Relaxed structures from a DFT study of interstitial O in AlSb (F-43m)

They can include metastable forms and reference structures, such as a clean host or a free molecule. Learned potentials proposed many of the starting structures, and made any amorphous part.

A periodic cell (Al64OSb64), relaxed in r2SCAN+rVV10:
129
Lattice="-12.3163 0 12.3163 0 12.3163 12.3163 -12.3163 12.3163 0" pbc="T T T"
Al -3.071 3.077 0.006
Al -0.087 3.304 3.268
Al -9.138 12.239 3.302
Sb -4.608 4.613 4.604
Sb -7.695 7.698 4.605
Sb -13.866 13.815 4.618
Sb -10.805 10.691 4.679
Al -6.149 6.159 6.139
Al -15.389 15.391 6.149
Al -9.228 9.189 6.192
Al -3.079 9.245 6.181
Al -12.311 12.297 6.184
Al -6.109 12.301 6.245
Al -9.229 15.396 6.212
Al -12.327 18.54 6.247
Sb -7.695 4.622 7.668
Sb -10.798 7.674 7.692
Sb -4.621 7.688 7.701
Sb -7.696 10.749 7.723
Sb -13.872 10.758 7.697
Sb -16.917 13.83 7.654
Sb -10.777 13.843 7.716
Sb -13.865 16.926 7.709
Al -6.116 3.087 9.167
Al -9.231 6.164 9.209
Al -12.32 9.229 9.233
Al -15.399 12.307 9.235
Al -12.317 15.392 9.246
Al -15.407 18.465 9.249
Al -6.151 9.214 9.263
Al -0.005 9.28 9.282
Al -9.232 12.302 9.251
Al -3.028 12.308 9.295
Al -6.143 15.401 9.258
Al -9.229 18.488 9.258
Sb -19.947 13.819 10.647
Sb -10.821 4.66 10.701
Sb -13.871 7.697 10.766
Sb -7.706 7.667 10.786
Sb -16.949 10.773 10.771
Sb -10.781 10.764 10.779
Sb -4.601 10.753 10.786
Sb -13.861 13.849 10.775
Sb -7.69 13.852 10.777
Sb -16.954 16.917 10.777
Sb -10.773 16.935 10.777
Sb -13.866 20.01 10.77
Al -9.41 2.87 12.038
Al -11.927 0.355 12.205
Al -18.464 6.169 12.321
Al -12.315 6.175 12.302
Al -21.555 9.247 12.319
Al -15.404 9.24 12.307
Al -9.239 9.222 12.315
Al -18.482 12.332 12.299
Al -12.32 12.309 12.316
Al -6.144 12.306 12.305
Al -15.403 15.386 12.312
Al -9.233 15.391 12.31
Al -18.598 18.336 12.332
Al -12.318 18.478 12.306
Al -15.416 21.503 12.352
O -22.868 13.914 12.493
Sb -13.765 23.153 13.619
Sb -13.875 4.662 13.849
Sb -7.691 10.768 13.842
Sb -10.776 13.853 13.848
Sb -20.228 16.709 13.779
Sb -13.862 16.935 13.842
Sb -7.69 16.936 13.844
Sb -17.015 19.921 13.82
Sb -10.785 20.025 13.848
Sb -16.95 7.732 13.867
Sb -10.782 7.692 13.859
Sb -20.042 10.822 13.859
Sb -13.865 10.771 13.853
Sb -4.6 13.841 13.85
Sb -16.945 13.851 13.854
Sb -23.471 13.569 14.547
Al -12.376 21.615 15.296
Al -15.308 24.562 15.273
Al -9.248 6.105 15.355
Al -15.408 6.197 15.407
Al -12.321 9.238 15.397
Al -18.49 9.276 15.403
Al -15.403 12.312 15.394
Al -9.231 12.308 15.378
Al -18.527 15.375 15.364
Al -12.321 15.396 15.379
Al -6.145 15.389 15.375
Al -15.42 18.464 15.378
Al -9.238 18.48 15.374
Al -18.469 21.525 15.368
Sb -10.775 10.778 16.922
Sb -13.86 13.856 16.92
Sb -7.692 13.857 16.909
Sb -16.975 16.917 16.899
Sb -10.772 16.936 16.91
Sb -20.02 19.975 16.886
Sb -13.862 20.038 16.87
Sb -16.886 23.081 16.854
Sb -13.853 7.712 16.958
Sb -16.934 10.786 16.957
Sb -19.945 13.868 17.043
Sb -23.064 17.032 17.059
Al -9.239 9.202 18.428
Al -6.116 12.299 18.393
Al -15.428 15.384 18.441
Al -12.327 18.496 18.413
Al -15.395 21.545 18.44
Al -12.314 12.321 18.464
Al -9.237 15.391 18.451
Al -18.481 18.467 18.456
Sb -13.889 16.964 19.932
Sb -19.97 23.058 19.912
Sb -13.844 10.791 20.022
Sb -10.775 13.862 19.998
Sb -19.999 16.95 20.039
Sb -16.937 20.013 19.987
Sb -16.888 13.857 20.074
Sb -23.08 20.066 20.069
Al -9.181 12.275 21.451
Al -12.355 15.442 21.476
Al -15.398 18.475 21.527
Al -18.473 21.552 21.527
Sb -13.807 13.91 23.098
Sb -16.916 16.95 23.103
Sb -19.999 20.033 23.102
Sb -23.027 23.127 23.066

A periodic cell (Al64OSb64), relaxed in r2SCAN+rVV10:
129
Lattice="-12.3163 0 12.3163 0 12.3163 12.3163 -12.3163 12.3163 0" pbc="T T T"
Al -6.168 3.09 3.085
Al -0.017 3.079 3.092
Al -9.201 6.185 3.069
Al -3.126 6.162 3.114
Al -12.313 9.234 3.083
Al -9.246 12.31 3.093
Sb -7.662 7.83 4.473
Sb -10.777 10.764 4.636
Sb -13.868 13.854 4.628
Sb -4.66 4.63 4.652
Al -6.097 6.398 6.041
Al -9.2 9.214 6.136
Al -3.083 3.095 6.156
Al -12.31 6.149 6.167
Al -12.319 12.313 6.157
Al -9.239 15.395 6.155
O -7.336 5.843 7.06
Sb -10.731 7.657 7.689
Sb -4.531 7.771 7.672
Sb -13.838 10.757 7.698
Sb -7.689 10.77 7.684
Sb -16.91 13.835 7.686
Sb -10.772 13.851 7.693
Sb -13.848 16.936 7.694
Sb -8.028 4.295 8.019
Al -15.4 6.159 9.241
Al -3.063 6.179 9.212
Al -18.474 9.241 9.237
Al -12.28 9.21 9.214
Al -6.154 9.213 9.205
Al -15.372 12.3 9.233
Al -9.229 12.305 9.225
Al -3.107 12.303 9.244
Al -12.306 15.395 9.23
Al -6.16 15.394 9.234
Al -18.402 15.329 9.297
Al -9.392 6.101 9.393
Sb -7.698 7.658 10.744
Sb -13.854 7.709 10.763
Sb -16.939 10.791 10.771
Sb -10.766 10.765 10.766
Sb -4.645 10.758 10.778
Sb -7.697 13.85 10.769
Sb -20.041 13.856 10.789
Sb -13.844 13.855 10.769
Sb -10.774 16.937 10.774
Sb -16.913 16.961 10.771
Sb -13.853 20.019 10.776
Sb -10.921 4.583 10.907
Al -18.471 6.167 12.314
Al -6.165 6.152 12.318
Al -21.553 9.24 12.315
Al -9.227 9.209 12.29
Al -3.085 9.235 12.313
Al -15.386 9.251 12.297
Al -18.473 12.344 12.3
Al -12.303 12.312 12.305
Al -6.167 12.308 12.318
Al -0.012 12.311 12.324
Al -21.581 15.389 12.349
Al -15.375 15.408 12.304
Al -9.231 15.394 12.307
Al -3.105 15.39 12.332
Al -12.309 18.483 12.311
Al -12.411 6.175 12.396
Sb -16.92 7.715 13.837
Sb -20.028 10.835 13.809
Sb -13.849 10.787 13.845
Sb -7.704 10.754 13.844
Sb -16.929 13.879 13.837
Sb -10.767 13.855 13.849
Sb -7.694 16.938 13.846
Sb -13.919 4.612 13.908
Sb -10.782 7.701 13.85
Sb -23.113 13.844 13.88
Sb -4.64 13.849 13.869
Sb -20.022 16.934 13.86
Sb -13.84 16.941 13.853
Sb -16.934 20.006 13.855
Sb -10.774 20.017 13.855
Sb -13.863 23.086 13.863
Al -18.443 9.338 15.295
Al -9.248 6.16 15.396
Al -12.315 9.242 15.386
Al -15.378 12.348 15.374
Al -9.239 12.296 15.38
Al -3.085 12.315 15.398
Al -18.474 15.397 15.392
Al -12.285 15.414 15.391
Al -15.389 18.469 15.394
Al -18.474 21.546 15.393
Sb -13.855 7.705 16.922
Sb -16.913 10.812 16.908
Sb -10.787 10.78 16.935
Sb -7.696 13.832 16.922
Sb -20.015 13.858 16.93
Sb -13.843 13.882 16.922
Sb -23.098 16.937 16.936
Sb -16.937 16.938 16.933
Sb -10.746 16.958 16.934
Sb -20.02 20.016 16.934
Sb -13.849 20.004 16.938
Sb -16.934 23.084 16.935
Al -15.351 9.291 18.448
Al -9.329 15.282 18.438
Al -12.32 6.166 18.469
Al -9.245 9.239 18.471
Al -18.47 12.317 18.464
Al -12.347 12.307 18.463
Al -15.398 15.395 18.471
Al -18.478 18.476 18.473
Al -15.39 21.545 18.475
Al -18.475 24.62 18.476
Sb -13.854 10.798 20.021
Sb -10.843 13.81 20.04
Sb -16.937 13.856 20.01
Sb -20.016 16.936 20.011
Sb -13.864 16.933 20.016
Sb -23.095 20.018 20.013
Sb -16.938 20.015 20.014
Sb -20.021 23.092 20.016
Al -12.321 9.241 21.549
Al -12.366 15.379 21.577
Al -21.553 18.477 21.551
Al -21.565 24.619 21.558
Sb -13.894 13.837 23.112
Sb -16.939 16.935 23.093
Sb -20.015 20.019 23.09
Sb -23.103 23.09 23.1

A periodic cell (Al27OSb27), relaxed in r2SCAN+rVV10:
55
Lattice="9.2372 0 -9.2372 0 9.2372 -9.2372 9.2372 9.2372 0" pbc="T T T"
Sb 10.845 10.743 -17.005
Sb 13.804 13.893 -16.898
Sb 16.951 16.964 -16.914
Al 15.363 12.325 -15.408
Sb 8.053 10.412 -14.182
Sb 10.876 7.587 -13.893
Sb 13.838 10.773 -13.871
Sb 16.916 13.855 -13.87
Sb 10.706 13.842 -13.831
Sb 13.807 16.938 -13.841
O 7.355 11.616 -12.818
Al 9.368 9.068 -12.325
Al 15.368 9.235 -12.318
Al 12.288 12.302 -12.34
Al 18.456 12.321 -12.323
Al 15.372 15.386 -12.335
Sb 10.743 4.63 -10.772
Sb 7.668 7.7 -10.806
Sb 13.818 7.724 -10.763
Sb 4.563 10.79 -10.764
Sb 10.721 10.789 -10.809
Sb 16.917 10.776 -10.788
Sb 13.829 13.846 -10.8
Sb 10.752 16.92 -10.803
Sb 7.625 13.992 -10.654
Al 6.137 9.253 -9.267
Al 12.251 9.255 -9.25
Al 9.165 12.332 -9.272
Al 15.371 12.31 -9.256
Al 12.292 15.385 -9.258
Al 12.315 3.111 -9.248
Al 9.19 6.164 -9.241
Al 15.34 6.248 -9.147
Sb 7.669 4.601 -7.704
Sb 4.633 7.668 -7.737
Sb 10.732 7.703 -7.701
Sb 7.66 10.788 -7.712
Sb 13.813 10.787 -7.72
Sb 10.748 13.834 -7.737
Al 9.329 3.076 -6.289
Al 6.143 6.143 -6.154
Al 3.111 9.2 -6.185
Al 9.195 9.246 -6.17
Al 15.306 9.192 -6.21
Al 12.283 12.325 -6.164
Al 9.235 15.369 -6.175
Al 12.24 6.163 -6.124
Sb 4.602 4.605 -4.63
Sb 7.666 7.703 -4.626
Sb 10.742 10.782 -4.634
Al 3.113 6.107 -3.056
Al 9.162 6.154 -3.058
Al 12.276 9.258 -3.078
Al 6.058 3.234 -2.9
Al 9.232 9.234 -0.029

A periodic cell (Al64OSb64), relaxed in r2SCAN+rVV10:
129
Lattice="-12.3163 0 12.3163 0 12.3163 12.3163 -12.3163 12.3163 0" pbc="T T T"
Al -9.25 9.258 0.016
Al -12.315 12.322 0.01
Al -6.155 3.075 3.078
Al -9.231 6.156 3.077
Al -3.081 6.16 3.076
Al -12.307 9.238 3.078
Al -15.386 12.317 3.084
Al -9.25 12.331 3.108
Al -12.317 15.398 3.093
Sb -4.611 4.611 4.616
Sb -7.672 7.691 4.602
Sb -10.756 10.767 4.617
Sb -13.848 13.853 4.629
Al -9.208 9.227 6.145
Al -12.261 12.326 6.13
Al -9.231 3.074 6.158
Al -12.301 6.147 6.152
Al -6.15 6.15 6.155
Al -0.013 6.163 6.168
Al -3.087 9.242 6.157
Al -6.163 12.325 6.162
Al -15.396 15.39 6.164
Al -9.252 15.415 6.196
Sb -13.756 10.738 7.622
Sb -7.674 4.599 7.695
Sb -10.733 7.672 7.68
Sb -4.621 7.699 7.698
Sb -7.696 10.778 7.699
Sb -16.932 13.842 7.703
Sb -10.788 13.869 7.726
Sb -13.864 16.933 7.708
Al -15.274 12.303 9.111
Al -12.301 3.068 9.24
Al -9.209 6.136 9.236
Al -3.086 6.159 9.243
Al -12.259 9.208 9.222
Al -6.157 9.237 9.24
Al -0.011 9.242 9.242
Al -9.234 12.317 9.239
Al -3.08 12.317 9.24
Al -6.157 15.397 9.241
Al -21.557 12.322 9.256
Al -18.468 15.379 9.259
Al -12.352 15.385 9.269
Al -9.256 18.477 9.254
Sb -16.586 10.445 10.475
Sb -13.726 7.582 10.745
Sb -10.734 4.584 10.774
Sb -7.694 7.696 10.78
Sb -10.767 10.773 10.778
Sb -4.617 10.777 10.781
Sb -13.899 13.837 10.803
Sb -20.022 13.86 10.793
Sb -7.694 13.856 10.781
Sb -16.941 16.939 10.785
Sb -10.792 16.928 10.785
Sb -13.86 20.014 10.781
O -17.248 11.644 11.853
Al -15.386 3.078 12.321
Al -12.238 6.093 12.338
Al -15.242 9.071 12.301
Al -9.232 9.233 12.322
Al -12.322 12.304 12.31
Al -6.154 12.316 12.321
Al -21.539 15.387 12.332
Al -15.438 15.392 12.348
Al -9.242 15.39 12.317
Al -18.479 18.475 12.329
Al -12.321 18.475 12.323
Al -6.152 18.467 12.315
Al -15.395 21.553 12.322
Al -18.549 12.492 12.526
Sb -16.93 7.702 13.841
Sb -13.892 10.783 13.833
Sb -13.847 4.618 13.863
Sb -10.781 7.712 13.869
Sb -20.059 10.795 13.894
Sb -7.693 10.775 13.861
Sb -10.783 13.847 13.851
Sb -23.094 13.864 13.869
Sb -4.611 13.855 13.859
Sb -13.858 16.928 13.85
Sb -7.697 16.929 13.853
Sb -20.032 16.958 13.879
Sb -16.933 20.015 13.863
Sb -10.775 20.011 13.856
Sb -13.853 23.093 13.86
Sb -16.979 14.007 14.006
Al -9.249 6.178 15.417
Al -18.471 9.259 15.378
Al -12.346 9.254 15.385
Al -15.437 12.335 15.378
Al -9.241 12.312 15.394
Al -12.32 15.388 15.392
Al -15.391 18.47 15.394
Al -18.473 21.551 15.403
Al -18.51 15.502 15.511
Sb -13.864 7.702 16.935
Sb -16.942 10.785 16.936
Sb -10.791 10.776 16.928
Sb -13.859 13.841 16.922
Sb -7.696 13.851 16.931
Sb -10.768 16.924 16.926
Sb -13.84 20.002 16.924
Sb -16.926 23.09 16.936
Sb -20.037 13.88 16.971
Sb -23.099 16.944 16.951
Sb -16.92 16.991 16.998
Sb -20.012 20.023 16.955
Al -9.255 9.242 18.475
Al -12.319 12.318 18.473
Al -15.389 15.382 18.47
Al -18.472 18.5 18.509
Al -15.374 21.545 18.455
Al -18.469 24.628 18.469
Sb -13.862 10.781 20.013
Sb -10.77 13.848 20.01
Sb -16.935 13.86 20.018
Sb -13.836 16.913 20.002
Sb -20.014 16.954 20.036
Sb -23.103 20.019 20.022
Sb -16.902 20.012 20.02
Sb -20.031 23.108 20.007
Al -15.368 18.443 21.549
Al -18.538 21.498 21.504
Sb -13.853 13.856 23.095
Sb -16.926 16.932 23.094
Sb -20.034 20.013 23.12
Sb -23.103 23.098 23.097

A periodic cell (Al27OSb27), relaxed in HSE06:
55
Lattice="9.2372 0 -9.2372 0 9.2372 -9.2372 9.2372 9.2372 0" pbc="T T T"
Al 18.315 18.467 -18.32
Sb 13.868 13.708 -17.019
Sb 10.734 10.762 -16.898
Sb 16.827 16.869 -16.826
Al 12.335 15.247 -15.539
Al 12.298 9.218 -15.386
Al 9.246 12.351 -15.362
Sb 14.119 16.608 -14.123
Sb 17.015 13.711 -13.865
Sb 10.767 7.671 -13.846
Sb 7.716 10.801 -13.822
Sb 13.848 10.752 -13.849
Sb 10.799 13.892 -13.837
O 12.751 17.033 -12.774
Al 9.239 9.216 -12.309
Al 15.386 9.219 -12.298
Al 6.142 12.311 -12.297
Al 12.319 12.309 -12.322
Al 15.534 15.254 -12.332
Al 9.248 15.416 -12.279
Sb 10.773 4.581 -10.769
Sb 7.704 7.664 -10.786
Sb 13.848 7.671 -10.766
Sb 4.619 10.735 -10.792
Sb 10.781 10.768 -10.78
Sb 7.705 13.837 -10.776
Sb 13.83 13.896 -10.801
Sb 16.891 10.767 -10.733
Sb 10.596 16.962 -10.592
Al 3.048 12.217 -9.27
Al 9.237 6.128 -9.232
Al 6.147 9.198 -9.248
Al 12.312 9.215 -9.238
Al 9.235 12.29 -9.231
Al 15.353 12.355 -9.247
Al 6.139 15.342 -9.242
Al 12.279 15.418 -9.24
Sb 7.683 4.617 -7.685
Sb 4.603 7.687 -7.691
Sb 10.791 7.664 -7.701
Sb 7.718 10.711 -7.711
Sb 13.818 10.803 -7.712
Sb 10.777 13.838 -7.699
Al 6.174 12.241 -6.173
Al 6.14 0.102 -6.141
Al 3.06 3.076 -6.135
Al 6.151 6.161 -6.147
Al 9.255 9.197 -6.139
Al 9.241 15.344 -6.135
Sb 4.616 4.612 -4.611
Sb 7.695 7.687 -4.598
Sb 10.793 10.738 -4.608
Al 3.069 6.13 -3.067
Al 9.267 12.222 -3.042
Al 2.884 0.005 -2.878

A periodic cell (Al27OSb27, charge -2), relaxed in HSE06:
55
Lattice="9.2372 0 -9.2372 0 9.2372 -9.2372 9.2372 9.2372 0" pbc="T T T"
Sb 10.769 10.807 -16.914
Sb 13.899 13.837 -16.915
Sb 16.92 16.96 -16.915
Al 9.227 6.178 -15.357
Al 12.307 9.262 -15.352
Al 12.661 15.081 -14.896
Sb 13.898 10.802 -13.892
Sb 16.92 13.84 -13.889
Sb 10.541 13.867 -13.851
Sb 10.747 7.74 -13.808
Sb 7.721 10.765 -13.792
Sb 13.852 17.206 -13.848
O 13.592 14.153 -13.586
Al 12.672 12.837 -12.664
Al 14.899 15.08 -12.654
Al 9.222 3.13 -12.305
Al 12.298 6.174 -12.294
Al 15.358 9.26 -12.302
Al 6.153 12.321 -12.293
Al 9.223 9.223 -12.143
Sb 7.544 7.509 -10.96
Sb 10.937 10.875 -10.938
Sb 16.919 10.806 -10.763
Sb 10.767 16.946 -10.767
Sb 10.739 4.67 -10.733
Sb 13.814 7.738 -10.741
Sb 4.623 10.797 -10.714
Sb 7.684 13.846 -10.71
Sb 13.853 13.869 -10.531
Al 6.22 9.132 -9.324
Al 9.321 12.212 -9.323
Al 9.231 0.018 -9.226
Al 12.311 3.13 -9.216
Al 15.364 6.176 -9.221
Al 9.221 6.332 -9.223
Al 12.145 9.222 -9.225
Al 6.166 3.065 -9.144
Al 3.031 6.187 -9.141
Sb 7.778 10.669 -7.781
Sb 7.707 4.671 -7.704
Sb 4.613 7.743 -7.672
Sb 13.792 10.761 -7.721
Sb 10.707 13.845 -7.683
Sb 10.954 7.513 -7.55
Al 6.266 12.225 -6.256
Al 6.174 0.114 -6.172
Al 9.15 3.066 -6.164
Al 9.32 9.132 -6.223
Al 12.291 12.319 -6.155
Al 6.141 6.162 -6.143
Sb 4.597 4.621 -4.599
Sb 7.672 7.742 -4.614
Sb 10.711 10.796 -4.626
Al 3.035 0.105 -3.038
Al 9.144 6.188 -3.033

A periodic cell (Al27OSb27, charge -1, net moment 1 μB), relaxed in HSE06:
55
Lattice="9.2372 0 -9.2372 0 9.2372 -9.2372 9.2372 9.2372 0" pbc="T T T"
Sb 10.759 10.797 -16.924
Sb 13.896 13.824 -16.92
Sb 16.919 16.96 -16.915
Al 9.207 6.174 -15.361
Al 12.297 9.264 -15.374
Al 12.675 15.087 -14.913
Sb 13.881 10.768 -13.876
Sb 16.923 13.826 -13.885
Sb 10.759 7.718 -13.841
Sb 7.697 10.789 -13.819
Sb 10.539 13.846 -13.836
Sb 13.842 17.209 -13.839
O 13.632 14.162 -13.624
Al 12.721 12.87 -12.712
Al 14.917 15.09 -12.662
Al 9.216 3.123 -12.297
Al 12.298 6.173 -12.296
Al 9.171 9.182 -12.253
Al 15.379 9.261 -12.294
Sb 7.531 7.51 -10.93
Sb 13.844 7.716 -10.756
Sb 10.773 10.736 -10.776
Sb 16.927 10.797 -10.756
Sb 10.774 16.951 -10.772
Sb 10.755 4.652 -10.748
Sb 4.612 10.82 -10.726
Sb 7.666 13.878 -10.74
Sb 13.836 13.849 -10.529
Al 6.196 9.165 -9.325
Al 9.266 12.327 -9.265
Al 9.231 0.006 -9.228
Al 6.182 3.063 -9.157
Al 12.304 3.123 -9.209
Al 3.039 6.211 -9.15
Al 15.367 6.174 -9.205
Al 9.228 6.291 -9.233
Al 12.254 9.184 -9.177
Sb 7.771 10.673 -7.774
Sb 7.696 4.669 -7.694
Sb 4.62 7.748 -7.67
Sb 13.818 10.787 -7.697
Sb 10.738 13.877 -7.662
Sb 10.924 7.514 -7.54
Al 6.173 0.094 -6.172
Al 9.161 3.064 -6.182
Al 9.325 9.165 -6.2
Al 6.247 12.233 -6.239
Al 3.061 3.093 -6.139
Al 6.142 6.174 -6.14
Sb 4.6 4.636 -4.602
Sb 7.675 7.748 -4.619
Sb 10.724 10.817 -4.611
Al 6.14 3.096 -3.063
Al 3.032 0.115 -3.032
Al 9.157 6.21 -3.041

A periodic cell (Al27OSb27), relaxed in DD-RSH-CAM:
55
Lattice="9.2372 0 -9.2372 0 9.2372 -9.2372 9.2372 9.2372 0" pbc="T T T"
Al 18.324 18.462 -18.324
Sb 13.872 13.713 -17.015
Sb 10.734 10.765 -16.898
Sb 16.824 16.873 -16.825
Al 12.333 15.251 -15.538
Al 12.296 9.217 -15.387
Al 9.249 12.35 -15.355
Sb 14.094 16.616 -14.098
Sb 17.012 13.719 -13.869
Sb 10.77 7.669 -13.845
Sb 13.849 10.745 -13.848
Sb 7.713 10.802 -13.82
Sb 10.805 13.891 -13.831
O 12.762 17.058 -12.79
Al 9.243 9.217 -12.311
Al 15.388 9.217 -12.296
Al 6.141 12.314 -12.294
Al 12.325 12.308 -12.321
Al 15.532 15.257 -12.33
Al 9.242 15.413 -12.284
Sb 10.77 4.576 -10.768
Sb 7.707 7.669 -10.787
Sb 13.847 7.671 -10.768
Sb 4.619 10.731 -10.793
Sb 10.781 10.771 -10.78
Sb 7.705 13.838 -10.773
Sb 13.832 13.892 -10.797
Sb 16.895 10.767 -10.731
Sb 10.603 16.954 -10.6
Al 3.052 12.22 -9.267
Al 9.237 6.129 -9.236
Al 6.147 9.195 -9.245
Al 12.311 9.218 -9.241
Al 9.233 12.289 -9.231
Al 15.357 12.351 -9.242
Al 6.139 15.346 -9.242
Al 12.284 15.415 -9.238
Sb 7.692 4.61 -7.687
Sb 4.605 7.686 -7.685
Sb 10.789 7.666 -7.705
Sb 7.714 10.713 -7.711
Sb 13.82 10.802 -7.709
Sb 10.774 13.84 -7.702
Al 6.153 6.15 -6.151
Al 6.171 12.237 -6.169
Al 6.13 0.096 -6.128
Al 3.059 3.079 -6.139
Al 9.248 9.194 -6.145
Al 9.242 15.348 -6.138
Sb 4.614 4.611 -4.611
Sb 7.688 7.684 -4.603
Sb 10.79 10.737 -4.616
Al 3.068 6.126 -3.064
Al 9.263 12.224 -3.048
Al 2.891 0.001 -2.892

A periodic cell (Al27OSb27, charge -2), relaxed in DD-RSH-CAM:
55
Lattice="9.2372 0 -9.2372 0 9.2372 -9.2372 9.2372 9.2372 0" pbc="T T T"
Sb 10.767 10.805 -16.914
Sb 13.899 13.834 -16.913
Sb 16.919 16.961 -16.914
Al 9.224 6.178 -15.357
Al 12.307 9.264 -15.352
Al 12.669 15.071 -14.889
Sb 13.901 10.804 -13.895
Sb 16.919 13.837 -13.89
Sb 10.54 13.868 -13.851
Sb 10.749 7.739 -13.812
Sb 7.72 10.766 -13.793
Sb 13.85 17.206 -13.846
O 13.594 14.151 -13.587
Al 12.68 12.844 -12.672
Al 14.893 15.071 -12.66
Al 9.219 3.129 -12.302
Al 12.299 6.175 -12.295
Al 15.357 9.263 -12.301
Al 6.152 12.322 -12.295
Al 9.223 9.221 -12.145
Sb 7.539 7.508 -10.961
Sb 10.937 10.879 -10.939
Sb 16.919 10.804 -10.762
Sb 10.768 16.946 -10.767
Sb 10.742 4.668 -10.736
Sb 13.818 7.737 -10.743
Sb 4.622 10.801 -10.715
Sb 7.68 13.85 -10.712
Sb 13.853 13.87 -10.53
Al 6.214 9.132 -9.324
Al 9.321 12.219 -9.323
Al 9.23 0.016 -9.226
Al 12.309 3.128 -9.212
Al 15.363 6.177 -9.218
Al 9.223 6.331 -9.226
Al 12.145 9.22 -9.227
Al 6.169 3.064 -9.144
Al 3.029 6.189 -9.139
Sb 7.785 10.664 -7.788
Sb 7.706 4.673 -7.703
Sb 4.611 7.742 -7.668
Sb 13.793 10.762 -7.721
Sb 10.709 13.848 -7.679
Sb 10.956 7.512 -7.546
Al 6.269 12.221 -6.261
Al 6.174 0.113 -6.173
Al 9.15 3.065 -6.167
Al 9.321 9.131 -6.218
Al 12.294 12.32 -6.153
Al 6.141 6.162 -6.141
Sb 4.597 4.622 -4.599
Sb 7.669 7.742 -4.611
Sb 10.711 10.801 -4.624
Al 3.033 0.107 -3.036
Al 9.143 6.19 -3.031

A periodic cell (Al27OSb27, charge -1, net moment 1 μB), relaxed in DD-RSH-CAM:
55
Lattice="9.2372 0 -9.2372 0 9.2372 -9.2372 9.2372 9.2372 0" pbc="T T T"
Sb 10.761 10.799 -16.926
Sb 13.894 13.825 -16.918
Sb 16.919 16.959 -16.916
Al 9.209 6.176 -15.36
Al 12.294 9.264 -15.372
Al 12.683 15.082 -14.902
Sb 13.883 10.771 -13.879
Sb 16.922 13.829 -13.884
Sb 10.758 7.719 -13.833
Sb 7.701 10.788 -13.813
Sb 10.538 13.846 -13.834
Sb 13.843 17.215 -13.839
O 13.633 14.168 -13.624
Al 12.738 12.887 -12.729
Al 14.907 15.085 -12.67
Al 9.219 3.128 -12.297
Al 12.299 6.17 -12.296
Al 15.376 9.263 -12.291
Al 9.174 9.183 -12.24
Sb 7.522 7.498 -10.943
Sb 13.837 7.719 -10.754
Sb 10.791 10.749 -10.793
Sb 16.929 10.801 -10.758
Sb 10.773 16.952 -10.771
Sb 10.749 4.661 -10.742
Sb 4.614 10.817 -10.72
Sb 7.667 13.873 -10.734
Sb 13.835 13.849 -10.528
Al 6.2 9.155 -9.329
Al 9.27 12.312 -9.27
Al 9.231 0.007 -9.229
Al 6.183 3.062 -9.156
Al 12.302 3.127 -9.212
Al 15.365 6.175 -9.207
Al 9.225 6.306 -9.23
Al 12.24 9.185 -9.178
Al 3.035 6.209 -9.149
Sb 7.769 10.666 -7.773
Sb 7.699 4.671 -7.696
Sb 4.618 7.748 -7.669
Sb 13.812 10.786 -7.7
Sb 10.732 13.872 -7.664
Sb 10.936 7.502 -7.531
Al 6.176 0.1 -6.175
Al 9.161 3.062 -6.182
Al 9.326 9.155 -6.204
Al 6.25 12.233 -6.242
Al 3.059 3.091 -6.139
Al 6.144 6.173 -6.141
Sb 4.603 4.633 -4.604
Sb 7.673 7.748 -4.616
Sb 10.718 10.814 -4.614
Al 6.14 3.093 -3.06
Al 3.03 0.119 -3.031
Al 9.155 6.209 -3.036
